Relaxed structures from a DFT study of La on Ga's site in GaN (P63mc)

They can include metastable forms and reference structures, such as a clean host or a free molecule. Learned potentials proposed many of the starting structures, and made any amorphous part.

A periodic cell (Ga35LaN36), relaxed in r2SCAN:
72
Lattice="9.5516 0 0 4.7758 8.2719 0 0 0 10.3689" pbc="T T T"
La 9.538 1.825 0.012
N 6.385 1.831 1.948
N 4.783 4.595 1.938
N 7.977 4.587 1.95
N 11.141 4.587 1.95
N 6.373 7.365 1.949
N 9.556 7.351 1.931
N 12.742 7.364 1.948
N 3.179 1.833 1.95
N 9.557 1.837 2.342
Ga 4.781 0.912 2.577
Ga 3.191 3.676 2.579
Ga 6.374 3.675 2.578
Ga 4.782 6.434 2.578
Ga 7.969 6.435 2.579
Ga 11.144 6.435 2.577
Ga 1.629 0.902 2.698
Ga 7.934 0.9 2.701
Ga 9.559 3.71 2.697
N 4.786 0.917 4.522
N 3.2 3.682 4.525
N 6.374 3.681 4.525
N 4.787 6.431 4.525
N 7.972 6.436 4.524
N 11.15 6.438 4.522
N 1.628 0.908 4.631
N 7.945 0.907 4.632
N 9.563 3.707 4.63
Ga 9.562 1.841 5.199
Ga 3.22 1.853 5.183
Ga 6.352 1.852 5.183
Ga 4.787 4.598 5.179
Ga 7.949 4.611 5.184
Ga 11.178 4.613 5.183
Ga 6.38 7.329 5.185
Ga 12.743 7.326 5.182
Ga 9.561 7.355 5.174
N 3.216 1.855 7.111
N 6.344 1.855 7.11
N 4.785 4.594 7.135
N 7.939 4.607 7.114
N 11.18 4.605 7.111
N 6.373 7.319 7.114
N 12.743 7.314 7.11
N 9.558 7.35 7.126
N 9.555 1.833 7.194
Ga 1.651 0.888 7.705
Ga 7.907 0.882 7.697
Ga 9.56 3.734 7.705
Ga 4.78 0.918 7.773
Ga 3.195 3.676 7.772
Ga 6.373 3.675 7.771
Ga 4.783 6.43 7.771
Ga 7.966 6.431 7.773
Ga 11.149 6.428 7.774
N 1.866 0.778 9.596
N 7.687 0.759 9.589
N 9.569 3.978 9.595
N 4.779 0.912 9.716
N 3.195 3.679 9.731
N 6.388 3.674 9.731
N 4.787 6.448 9.731
N 7.976 6.438 9.715
N 11.143 6.433 9.717
Ga 9.561 7.354 10.345
Ga 3.243 1.83 10.358
Ga 6.317 1.825 10.356
Ga 4.79 4.601 10.36
Ga 11.168 4.644 10.358
Ga 7.962 4.651 10.357
Ga 6.422 7.32 10.357
Ga 12.701 7.31 10.356

A periodic cell (Ga35LaN36, charge +2), relaxed in r2SCAN:
72
Lattice="9.5516 0 0 4.7758 8.2719 0 0 0 10.3689" pbc="T T T"
Ga 3.247 1.899 0.041
Ga 6.224 1.859 0.021
Ga 7.969 4.632 0.026
Ga 11.207 4.607 0.033
Ga 12.665 7.218 0.019
Ga 6.426 7.323 0.028
Ga 9.551 7.349 -0.001
N 6.398 1.845 1.949
N 4.808 4.613 1.938
N 9.569 7.359 1.94
N 12.759 7.372 1.947
N 3.219 1.859 1.974
N 7.995 4.599 1.962
N 11.178 4.608 1.97
N 6.396 7.374 1.961
N 9.612 1.864 2.147
Ga 4.797 0.913 2.599
Ga 3.223 3.7 2.608
Ga 6.392 3.696 2.592
Ga 4.806 6.443 2.593
Ga 7.986 6.441 2.604
Ga 11.15 6.448 2.598
Ga 1.657 0.923 2.666
Ga 7.964 0.92 2.657
Ga 9.588 3.719 2.661
N 4.79 0.919 4.534
N 3.217 3.695 4.545
N 6.387 3.696 4.531
N 4.804 6.439 4.53
N 7.98 6.441 4.546
N 11.153 6.441 4.533
N 1.619 0.926 4.608
N 7.973 0.925 4.591
N 9.573 3.688 4.606
Ga 6.356 1.869 5.148
Ga 12.756 7.324 5.149
Ga 9.575 1.847 5.215
Ga 3.22 1.863 5.176
Ga 4.803 4.61 5.189
Ga 7.968 4.609 5.183
Ga 11.181 4.608 5.181
Ga 6.389 7.348 5.184
Ga 9.568 7.359 5.183
N 3.198 1.861 7.118
N 6.318 1.863 7.085
N 4.792 4.602 7.144
N 7.961 4.597 7.132
N 11.169 4.585 7.122
N 6.378 7.338 7.133
N 12.732 7.293 7.088
N 9.557 7.352 7.134
N 9.516 1.805 7.243
Ga 7.837 0.846 7.619
Ga 1.653 0.896 7.712
Ga 9.566 3.723 7.726
Ga 4.759 0.915 7.754
Ga 3.204 3.686 7.774
Ga 6.376 3.679 7.762
Ga 4.784 6.436 7.76
Ga 7.969 6.429 7.76
Ga 11.133 6.412 7.757
N 7.485 0.655 9.55
N 1.846 0.862 9.675
N 4.729 0.897 9.702
N 3.232 3.708 9.73
N 6.408 3.666 9.728
N 9.618 3.864 9.682
N 7.973 6.426 9.712
N 11.1 6.394 9.705
N 4.786 6.492 9.727
La 9.348 1.667 10.228
Ga 4.817 4.627 10.367

A periodic cell (Ga35LaN36, charge +1, atomic moments summing to 0.8 μB), relaxed in r2SCAN:
72
Lattice="9.5516 0 0 4.7758 8.2719 0 0 0 10.3689" pbc="T T T"
Ga 3.252 1.876 0.023
Ga 6.253 1.857 0.018
Ga 7.975 4.632 0.015
Ga 11.181 4.612 0.018
Ga 12.671 7.245 0.013
Ga 6.436 7.315 0.018
N 4.797 4.611 1.939
N 9.565 7.359 1.938
N 6.391 1.845 1.954
N 3.204 1.852 1.965
N 7.986 4.598 1.961
N 11.163 4.603 1.964
N 6.387 7.371 1.959
N 12.75 7.372 1.95
N 9.583 1.852 2.193
Ga 4.79 0.914 2.592
Ga 3.209 3.693 2.596
Ga 6.384 3.693 2.591
Ga 4.796 6.443 2.591
Ga 7.981 6.441 2.597
Ga 11.147 6.443 2.592
Ga 1.637 0.923 2.668
Ga 7.959 0.92 2.674
Ga 9.576 3.706 2.663
N 4.788 0.918 4.529
N 3.21 3.693 4.537
N 6.38 3.693 4.532
N 4.795 6.439 4.532
N 7.977 6.44 4.54
N 11.15 6.44 4.531
N 1.62 0.922 4.611
N 7.963 0.92 4.609
N 9.569 3.692 4.609
Ga 9.569 1.845 5.212
Ga 3.219 1.861 5.174
Ga 6.353 1.862 5.159
Ga 4.795 4.607 5.188
Ga 7.964 4.609 5.184
Ga 11.176 4.609 5.18
Ga 6.385 7.344 5.182
Ga 12.747 7.327 5.161
Ga 9.564 7.359 5.183
N 3.208 1.863 7.11
N 6.327 1.863 7.095
N 4.79 4.604 7.144
N 7.955 4.599 7.127
N 11.172 4.591 7.117
N 6.378 7.331 7.125
N 12.735 7.302 7.099
N 9.558 7.353 7.135
N 9.537 1.814 7.233
Ga 7.864 0.864 7.635
Ga 1.665 0.893 7.702
Ga 9.566 3.729 7.728
Ga 4.768 0.92 7.763
Ga 3.201 3.685 7.774
Ga 6.376 3.68 7.768
Ga 4.785 6.438 7.766
Ga 7.97 6.428 7.767
Ga 11.14 6.416 7.765
N 7.527 0.685 9.557
N 1.884 0.816 9.636
N 4.753 0.905 9.711
N 3.218 3.7 9.732
N 6.398 3.675 9.732
N 9.594 3.885 9.656
N 7.978 6.424 9.716
N 11.116 6.402 9.713
N 4.788 6.486 9.733
La 9.435 1.687 10.251
Ga 4.805 4.623 10.365
Ga 9.555 7.35 10.36

A periodic cell (Ga69LaN70), relaxed in r2SCAN:
140
Lattice="9.5516 5.5146 -5.1844 3.1839 11.0292 5.1844 11.1435 -2.7573 5.1844" pbc="T T T"
N 7.954 4.6 -3.23
N 11.138 4.606 -3.228
N 9.55 7.353 -2.875
Ga 6.364 3.67 -2.586
Ga 9.548 3.684 -2.592
Ga 7.923 6.413 -2.494
Ga 11.175 6.416 -2.491
N 18.809 3.506 -0.756
N 6.365 3.674 -0.631
N 9.54 3.687 -0.638
N 12.706 3.677 -0.643
N 15.832 3.667 -0.641
N 7.934 6.419 -0.564
N 11.176 6.417 -0.558
N 14.33 6.439 -0.628
N 9.555 9.226 -0.557
N 12.731 9.187 -0.628
N 11.151 11.946 -0.628
Ga 3.276 1.816 -0.001
Ga 6.407 1.843 0.015
Ga 9.554 1.848 -0.012
Ga 12.746 1.844 -0.017
Ga 4.774 4.594 0.008
Ga 7.949 4.585 0.032
Ga 11.131 4.58 0.032
Ga 14.281 4.601 0.004
Ga 17.413 4.568 -0.007
Ga 6.353 7.349 0.033
Ga 9.554 7.354 -0.005
Ga 12.752 7.362 0.037
Ga 15.925 7.354 0.008
Ga 7.941 10.107 0.032
Ga 11.16 10.119 0.038
Ga 14.319 10.105 0.012
Ga 12.74 12.871 0.008
N 9.526 1.86 1.929
N 12.764 1.861 1.925
N 4.763 -0.914 1.951
N 3.178 1.836 1.962
N 6.366 1.843 1.967
N 15.924 1.841 1.958
N 1.586 4.592 1.962
N 4.772 4.594 1.961
N 7.95 4.595 1.975
N 11.139 4.587 1.977
N 14.326 4.604 1.952
N 17.512 4.589 1.955
N 6.361 7.346 1.975
N 19.109 7.343 1.956
N 9.551 7.353 1.958
N 12.744 7.361 1.982
N 15.926 7.358 1.961
N 7.95 10.11 1.977
N 11.155 10.114 1.983
N 14.329 10.111 1.965
N 17.507 10.111 1.965
N 9.559 12.863 1.952
N 12.743 12.872 1.961
N 15.918 12.864 1.965
Ga 11.146 0.997 2.54
Ga 4.777 0.919 2.602
Ga 7.959 0.918 2.592
Ga 14.33 0.921 2.589
Ga 3.18 3.674 2.6
Ga 6.362 3.678 2.609
Ga 9.539 3.684 2.611
Ga 12.742 3.687 2.605
Ga 15.911 3.678 2.599
Ga 4.774 6.429 2.609
Ga 7.962 6.436 2.6
Ga 11.141 6.435 2.595
Ga 14.336 6.435 2.598
Ga 17.515 6.427 2.593
Ga 6.368 9.178 2.611
Ga 9.552 9.189 2.595
Ga 12.745 9.197 2.621
Ga 15.918 9.195 2.608
Ga 19.102 9.186 2.592
Ga 7.972 11.948 2.605
Ga 14.33 11.946 2.608
Ga 11.149 11.956 2.599
Ga 17.515 11.951 2.595
Ga 15.914 14.707 2.592
Ga 20.695 6.472 2.694
N 11.148 1.245 4.434
N 5.062 11.788 4.432
N 11.144 6.442 4.543
N 14.344 6.447 4.541
N 17.515 6.418 4.546
N 9.56 9.185 4.543
N 19.091 9.164 4.541
N 17.508 11.945 4.538
N 20.644 11.877 4.543
N 11.164 11.954 4.541
N 7.97 0.91 4.552
N 14.319 0.913 4.551
N 6.361 3.678 4.56
N 9.519 3.739 4.557
N 12.77 3.749 4.552
N 15.917 3.674 4.553
N 4.775 6.426 4.56
N 7.964 6.435 4.553
N 6.408 9.131 4.557
N 3.182 9.203 4.552
N 12.746 9.196 4.574
N 15.917 9.197 4.565
N 8.041 11.941 4.552
N 14.332 11.942 4.565
La 11.134 -0.927 5.175
Ga 9.529 1.921 5.182
Ga 12.762 1.928 5.183
Ga 7.938 4.617 5.199
Ga 11.143 4.61 5.182
Ga 14.351 4.626 5.199
Ga 6.377 7.323 5.199
Ga 12.74 7.342 5.168
Ga 15.929 7.349 5.172
Ga 9.556 7.355 5.186
Ga 4.837 10.048 5.182
Ga 7.973 10.102 5.182
Ga 11.137 10.119 5.168
Ga 14.33 10.112 5.23
Ga 17.522 10.116 5.168
Ga 20.677 10.067 5.189
Ga 22.215 12.796 5.178
Ga 19.09 12.86 5.185
N 11.141 4.582 7.136
N 12.729 7.315 7.109
N 15.924 7.32 7.113
N 9.552 7.353 7.138
N 11.107 10.124 7.109
N 17.546 10.123 7.109
N 14.331 4.592 7.151
N 14.326 10.109 7.22
Ga 12.662 9.149 7.721
Ga 15.988 9.155 7.724
Ga 12.736 3.678 7.787
Ga 11.134 6.417 7.778
Ga 14.326 6.434 7.776
Ga 9.532 9.192 7.778

A periodic cell (Ga69LaN70, charge +1, atomic moments summing to 0.8 μB), relaxed in r2SCAN:
140
Lattice="9.5516 5.5146 -5.1844 3.1839 11.0292 5.1844 11.1435 -2.7573 5.1844" pbc="T T T"
N 7.951 4.603 -3.238
N 11.135 4.606 -3.228
N 9.565 7.363 -2.983
Ga 6.355 3.67 -2.582
Ga 9.547 3.68 -2.59
Ga 7.932 6.424 -2.518
Ga 11.179 6.428 -2.518
N 18.666 3.435 -0.803
N 15.807 3.654 -0.653
N 6.367 3.677 -0.635
N 9.536 3.681 -0.64
N 12.698 3.672 -0.642
N 7.945 6.428 -0.593
N 11.165 6.423 -0.583
N 14.326 6.437 -0.628
N 9.552 9.216 -0.585
N 12.734 9.192 -0.626
N 11.147 11.95 -0.626
Ga 3.289 1.84 0.013
Ga 6.404 1.843 0.011
Ga 9.551 1.844 -0.009
Ga 12.736 1.839 -0.012
Ga 4.781 4.6 0.012
Ga 7.95 4.59 0.022
Ga 11.122 4.586 0.022
Ga 14.26 4.605 0.008
Ga 17.343 4.591 0.008
Ga 6.354 7.349 0.021
Ga 9.556 7.358 -0.001
Ga 12.743 7.364 0.029
Ga 15.917 7.359 0.009
Ga 7.941 10.099 0.02
Ga 11.154 10.114 0.028
Ga 14.321 10.108 0.013
Ga 12.739 12.866 0.008
N 4.752 -0.912 1.947
N 9.53 1.851 1.94
N 12.753 1.852 1.934
N 17.506 4.59 1.949
N 3.19 1.843 1.964
N 6.367 1.843 1.964
N 15.917 1.838 1.953
N 1.597 4.602 1.967
N 4.774 4.597 1.962
N 7.949 4.595 1.964
N 11.136 4.586 1.967
N 14.322 4.599 1.953
N 6.363 7.344 1.964
N 19.104 7.343 1.958
N 9.548 7.35 1.952
N 12.739 7.358 1.976
N 15.922 7.355 1.96
N 7.951 10.109 1.966
N 11.149 10.114 1.976
N 14.327 10.112 1.966
N 17.505 10.107 1.963
N 9.555 12.867 1.951
N 12.74 12.873 1.958
N 15.914 12.865 1.962
Ga 4.78 0.919 2.604
Ga 7.953 0.92 2.587
Ga 14.326 0.921 2.593
Ga 11.145 0.991 2.555
Ga 3.185 3.68 2.608
Ga 6.362 3.679 2.606
Ga 9.537 3.685 2.602
Ga 12.735 3.685 2.605
Ga 15.904 3.671 2.602
Ga 4.774 6.43 2.605
Ga 7.96 6.432 2.595
Ga 11.138 6.432 2.589
Ga 14.331 6.433 2.594
Ga 17.51 6.433 2.596
Ga 6.373 9.174 2.597
Ga 9.549 9.186 2.587
Ga 12.74 9.195 2.611
Ga 15.914 9.193 2.608
Ga 19.096 9.184 2.593
Ga 7.973 11.945 2.604
Ga 14.326 11.945 2.608
Ga 17.506 11.946 2.591
Ga 11.147 11.956 2.594
Ga 15.909 14.704 2.596
Ga 20.703 6.47 2.66
N 7.969 0.903 4.55
N 11.164 1.165 4.479
N 9.529 3.713 4.55
N 7.96 6.429 4.548
N 11.135 6.43 4.537
N 14.337 6.441 4.539
N 17.507 6.419 4.545
N 6.399 9.145 4.546
N 3.175 9.219 4.548
N 9.549 9.182 4.536
N 19.084 9.161 4.54
N 5.05 11.822 4.462
N 8.034 11.943 4.549
N 17.494 11.937 4.536
N 20.619 11.868 4.53
N 11.16 11.955 4.538
N 14.33 0.92 4.55
N 6.362 3.676 4.557
N 12.762 3.727 4.551
N 15.917 3.675 4.551
N 4.773 6.432 4.556
N 12.737 9.192 4.573
N 15.909 9.193 4.569
N 14.326 11.936 4.569
La 11.02 -1.04 5.083
Ga 12.731 7.332 5.15
Ga 11.125 10.119 5.149
Ga 9.532 1.902 5.196
Ga 12.772 1.91 5.2
Ga 7.942 4.605 5.197
Ga 11.144 4.599 5.18
Ga 14.343 4.618 5.196
Ga 6.373 7.324 5.197
Ga 15.921 7.347 5.172
Ga 9.55 7.35 5.176
Ga 4.835 10.046 5.197
Ga 7.972 10.108 5.18
Ga 14.323 10.108 5.223
Ga 17.515 10.109 5.168
Ga 20.669 10.052 5.19
Ga 22.19 12.73 5.192
Ga 19.068 12.85 5.185
N 11.137 4.574 7.131
N 14.329 4.594 7.149
N 9.543 7.35 7.13
N 12.717 7.299 7.099
N 15.922 7.326 7.123
N 11.085 10.125 7.097
N 17.539 10.121 7.115
N 14.305 10.093 7.239
Ga 12.626 9.133 7.648
Ga 15.99 9.157 7.721
Ga 12.736 3.682 7.789
Ga 11.115 6.404 7.761
Ga 14.323 6.431 7.768
Ga 9.511 9.184 7.763

A periodic cell (Ga35LaN36, charge +1, net moment 1 μB), relaxed in HSE06:
72
Lattice="9.5516 0 0 4.7758 8.2719 0 0 0 10.3689" pbc="T T T"
Ga 3.251 1.866 0.018
Ga 6.253 1.875 0.032
Ga 7.98 4.634 0.011
Ga 11.173 4.612 0.012
Ga 12.685 7.237 0.026
Ga 6.442 7.317 0.013
N 4.795 4.61 1.94
N 9.564 7.358 1.94
N 3.198 1.849 1.963
N 6.389 1.845 1.963
N 7.984 4.597 1.96
N 11.157 4.598 1.961
N 6.385 7.372 1.958
N 12.749 7.371 1.958
N 9.57 1.844 2.18
Ga 4.785 0.915 2.594
Ga 3.206 3.692 2.593
Ga 6.383 3.695 2.592
Ga 4.797 6.442 2.59
Ga 7.979 6.439 2.595
Ga 11.145 6.437 2.594
Ga 1.627 0.924 2.668
Ga 7.957 0.92 2.681
Ga 9.571 3.697 2.662
N 4.788 0.92 4.532
N 3.208 3.692 4.536
N 6.381 3.692 4.534
N 4.795 6.44 4.533
N 7.979 6.441 4.538
N 11.152 6.439 4.533
N 1.621 0.92 4.611
N 7.958 0.918 4.615
N 9.568 3.693 4.608
Ga 9.568 1.844 5.204
Ga 3.217 1.86 5.174
Ga 6.352 1.863 5.165
Ga 4.793 4.607 5.182
Ga 7.965 4.611 5.183
Ga 11.174 4.607 5.179
Ga 6.388 7.342 5.179
Ga 12.746 7.328 5.167
Ga 9.565 7.359 5.179
N 3.211 1.863 7.11
N 6.33 1.862 7.103
N 4.789 4.604 7.14
N 7.953 4.601 7.125
N 11.172 4.594 7.117
N 6.379 7.33 7.122
N 12.735 7.307 7.107
N 9.558 7.352 7.134
N 9.543 1.817 7.235
Ga 7.875 0.872 7.621
Ga 1.67 0.89 7.702
Ga 9.565 3.733 7.728
Ga 4.768 0.919 7.761
Ga 3.201 3.685 7.772
Ga 6.375 3.685 7.766
Ga 4.787 6.438 7.764
Ga 7.969 6.428 7.769
Ga 11.139 6.416 7.762
N 7.537 0.697 9.569
N 1.869 0.82 9.636
N 4.772 0.905 9.712
N 3.216 3.696 9.733
N 6.398 3.681 9.731
N 9.588 3.87 9.655
N 7.98 6.423 9.718
N 11.126 6.413 9.713
N 4.792 6.485 9.731
La 9.447 1.689 10.247
Ga 4.802 4.622 10.366
Ga 9.554 7.347 10.361

A periodic cell (Ga35LaN36), relaxed in HSE06:
72
Lattice="9.5516 0 0 4.7758 8.2719 0 0 0 10.3689" pbc="T T T"
La 9.54 1.824 0.009
N 6.386 1.832 1.949
N 4.784 4.595 1.939
N 9.558 7.351 1.936
N 12.744 7.364 1.949
N 3.179 1.833 1.95
N 7.977 4.586 1.95
N 11.141 4.585 1.95
N 6.373 7.365 1.95
N 9.557 1.836 2.314
Ga 4.782 0.914 2.578
Ga 3.191 3.676 2.578
Ga 6.376 3.675 2.578
Ga 4.783 6.434 2.578
Ga 7.969 6.434 2.58
Ga 11.146 6.433 2.578
Ga 1.626 0.904 2.693
Ga 7.938 0.902 2.695
Ga 9.559 3.706 2.693
N 4.786 0.917 4.524
N 3.2 3.682 4.526
N 6.376 3.682 4.526
N 4.788 6.432 4.527
N 7.974 6.438 4.526
N 11.15 6.438 4.524
N 1.628 0.908 4.626
N 7.945 0.907 4.627
N 9.563 3.707 4.626
Ga 9.562 1.84 5.195
Ga 3.218 1.852 5.182
Ga 6.353 1.852 5.182
Ga 4.787 4.599 5.176
Ga 7.95 4.613 5.184
Ga 11.176 4.612 5.183
Ga 6.381 7.33 5.184
Ga 12.743 7.327 5.182
Ga 9.562 7.355 5.176
N 3.216 1.856 7.111
N 6.342 1.855 7.111
N 4.784 4.595 7.133
N 7.938 4.607 7.115
N 11.179 4.606 7.112
N 6.373 7.319 7.115
N 12.742 7.314 7.111
N 9.557 7.351 7.13
N 9.554 1.833 7.196
Ga 1.653 0.888 7.705
Ga 7.904 0.882 7.699
Ga 9.559 3.735 7.707
Ga 4.779 0.918 7.775
Ga 3.195 3.677 7.772
Ga 6.371 3.676 7.771
Ga 4.782 6.43 7.771
Ga 7.965 6.431 7.775
Ga 11.149 6.429 7.776
N 1.849 0.787 9.601
N 7.707 0.77 9.595
N 9.568 3.957 9.602
N 4.78 0.914 9.72
N 3.194 3.678 9.731
N 6.389 3.672 9.732
N 4.787 6.449 9.731
N 7.974 6.437 9.72
N 11.145 6.432 9.721
Ga 9.56 7.353 10.348
Ga 3.239 1.827 10.357
Ga 6.321 1.822 10.356
Ga 4.79 4.6 10.36
Ga 7.964 4.648 10.356
Ga 11.164 4.642 10.357
Ga 6.42 7.323 10.356
Ga 12.701 7.315 10.356

A periodic cell (Ga35LaN36, charge +1, net moment 1 μB), relaxed in HSE06:
72
Lattice="9.5516 0 0 4.7758 8.2719 0 0 0 10.3689" pbc="T T T"
Ga 3.212 1.848 0.014
Ga 6.241 1.834 0.024
Ga 11.21 4.631 0.021
Ga 7.966 4.675 0.015
Ga 12.714 7.228 0.033
Ga 6.41 7.351 0.012
N 4.804 4.593 1.939
N 9.567 7.35 1.94
N 3.199 1.837 1.962
N 6.396 1.827 1.957
N 7.99 4.589 1.958
N 11.167 4.593 1.964
N 6.386 7.363 1.96
N 12.757 7.355 1.964
N 9.571 1.842 2.174
Ga 4.785 0.907 2.595
Ga 3.214 3.676 2.594
Ga 6.391 3.677 2.59
Ga 4.805 6.426 2.594
Ga 7.978 6.438 2.595
Ga 11.149 6.434 2.596
Ga 1.622 0.917 2.658
Ga 7.967 0.906 2.682
Ga 9.579 3.694 2.669
N 4.789 0.915 4.535
N 3.214 3.681 4.536
N 6.387 3.679 4.533
N 4.799 6.428 4.536
N 7.979 6.438 4.538
N 11.155 6.435 4.533
N 1.617 0.917 4.606
N 7.962 0.909 4.615
N 9.572 3.692 4.611
Ga 3.212 1.849 5.179
Ga 9.569 1.841 5.203
Ga 6.356 1.85 5.17
Ga 4.799 4.595 5.183
Ga 7.964 4.61 5.179
Ga 11.184 4.605 5.173
Ga 6.387 7.342 5.182
Ga 12.753 7.319 5.167
Ga 9.567 7.353 5.18
N 6.331 1.849 7.11
N 3.201 1.853 7.117
N 4.795 4.59 7.141
N 7.95 4.606 7.121
N 11.186 4.598 7.11
N 6.373 7.335 7.124
N 9.558 7.347 7.133
N 12.742 7.295 7.105
N 9.531 1.831 7.235
Ga 7.878 0.855 7.627
Ga 1.651 0.893 7.729
Ga 9.572 3.751 7.697
Ga 4.762 0.912 7.765
Ga 3.205 3.676 7.773
Ga 6.382 3.673 7.766
Ga 4.792 6.424 7.769
Ga 7.963 6.435 7.769
Ga 11.142 6.418 7.764
N 7.569 0.656 9.575
N 9.609 3.971 9.631
N 1.775 0.854 9.657
N 4.745 0.905 9.715
N 3.221 3.686 9.733
N 6.429 3.651 9.734
N 4.799 6.447 9.733
N 11.132 6.428 9.715
N 7.96 6.452 9.718
La 9.389 1.835 10.247
Ga 4.817 4.594 10.365
Ga 9.55 7.349 10.36

A periodic cell (Ga35LaN36, charge +2), relaxed in HSE06:
72
Lattice="9.5516 0 0 4.7758 8.2719 0 0 0 10.3689" pbc="T T T"
Ga 3.249 1.9 0.044
Ga 6.225 1.868 0.033
Ga 4.815 4.626 0.001
Ga 7.97 4.629 0.03
Ga 11.204 4.607 0.034
Ga 12.672 7.218 0.028
Ga 6.423 7.321 0.034
Ga 9.549 7.345 0.002
N 4.806 4.613 1.939
N 9.567 7.359 1.941
N 6.397 1.845 1.956
N 3.214 1.857 1.974
N 7.993 4.597 1.964
N 11.173 4.605 1.969
N 6.392 7.375 1.965
N 12.757 7.372 1.951
N 9.607 1.861 2.107
Ga 4.794 0.914 2.603
Ga 3.221 3.699 2.607
Ga 6.389 3.696 2.597
Ga 4.804 6.442 2.596
Ga 7.985 6.441 2.606
Ga 11.149 6.445 2.601
Ga 1.647 0.926 2.664
Ga 7.966 0.921 2.657
Ga 9.586 3.708 2.657
N 4.791 0.921 4.537
N 3.215 3.693 4.545
N 6.388 3.694 4.535
N 4.802 6.442 4.535
N 7.982 6.441 4.546
N 11.156 6.44 4.535
N 1.62 0.925 4.606
N 7.973 0.925 4.59
N 9.574 3.688 4.602
Ga 9.574 1.846 5.204
Ga 3.218 1.862 5.174
Ga 6.357 1.867 5.154
Ga 4.8 4.609 5.183
Ga 7.971 4.609 5.182
Ga 11.179 4.607 5.177
Ga 6.39 7.347 5.182
Ga 12.754 7.327 5.154
Ga 9.569 7.359 5.178
N 3.2 1.863 7.119
N 6.32 1.862 7.095
N 4.793 4.605 7.143
N 7.961 4.596 7.133
N 11.17 4.585 7.121
N 6.379 7.338 7.134
N 12.731 7.298 7.097
N 9.556 7.351 7.133
N 9.521 1.805 7.249
Ga 7.841 0.85 7.616
Ga 1.658 0.896 7.703
Ga 4.759 0.914 7.747
Ga 9.569 3.724 7.719
Ga 11.133 6.411 7.75
Ga 3.207 3.689 7.77
Ga 6.375 3.683 7.761
Ga 4.786 6.436 7.759
Ga 7.969 6.428 7.756
N 7.5 0.67 9.568
N 1.838 0.87 9.679
N 4.739 0.895 9.701
N 3.23 3.707 9.731
N 6.408 3.669 9.73
N 9.619 3.845 9.683
N 7.97 6.426 9.714
N 11.104 6.401 9.705
N 4.787 6.492 9.729
La 9.353 1.663 10.2

A periodic cell (Ga35LaN36, charge +1, net moment 1 μB), relaxed in DD-RSH-CAM:
72
Lattice="9.5516 0 0 4.7758 8.2719 0 0 0 10.3689" pbc="T T T"
Ga 3.245 1.854 0.009
Ga 6.247 1.885 0.038
Ga 7.982 4.642 0.009
Ga 11.172 4.615 0.007
Ga 12.695 7.221 0.034
Ga 6.446 7.321 0.008
N 4.795 4.608 1.94
N 9.565 7.358 1.941
N 3.197 1.847 1.959
N 6.39 1.844 1.966
N 7.985 4.597 1.96
N 11.156 4.597 1.959
N 6.386 7.372 1.957
N 12.75 7.371 1.962
N 9.566 1.842 2.194
Ga 4.783 0.915 2.593
Ga 3.205 3.689 2.589
Ga 6.385 3.696 2.592
Ga 4.8 6.441 2.589
Ga 7.979 6.44 2.594
Ga 11.144 6.436 2.594
Ga 1.628 0.922 2.671
Ga 7.955 0.918 2.691
Ga 9.57 3.699 2.666
N 4.788 0.92 4.532
N 3.208 3.691 4.534
N 6.381 3.692 4.535
N 4.796 6.439 4.533
N 7.98 6.441 4.537
N 11.152 6.438 4.534
N 1.623 0.92 4.613
N 7.957 0.917 4.623
N 9.569 3.695 4.611
Ga 9.57 1.845 5.201
Ga 3.217 1.86 5.174
Ga 6.35 1.863 5.165
Ga 4.792 4.606 5.18
Ga 7.965 4.612 5.182
Ga 11.175 4.607 5.179
Ga 6.389 7.341 5.179
Ga 12.747 7.325 5.166
Ga 9.565 7.359 5.178
N 3.211 1.862 7.11
N 6.33 1.861 7.104
N 4.788 4.603 7.14
N 7.951 4.602 7.124
N 11.174 4.595 7.117
N 6.379 7.329 7.12
N 12.735 7.306 7.108
N 9.558 7.353 7.134
N 9.547 1.821 7.233
Ga 7.884 0.876 7.596
Ga 1.672 0.888 7.706
Ga 9.564 3.737 7.725
Ga 4.767 0.919 7.76
Ga 3.201 3.683 7.771
Ga 6.375 3.685 7.764
Ga 4.789 6.437 7.762
Ga 7.969 6.43 7.77
Ga 11.139 6.417 7.759
N 7.529 0.686 9.559
N 1.847 0.822 9.636
N 4.783 0.907 9.713
N 3.215 3.692 9.734
N 6.402 3.682 9.731
N 9.585 3.875 9.652
N 7.982 6.426 9.719
N 11.132 6.422 9.713
N 4.797 6.481 9.731
La 9.438 1.706 10.267
Ga 4.802 4.618 10.364
Ga 9.552 7.348 10.36
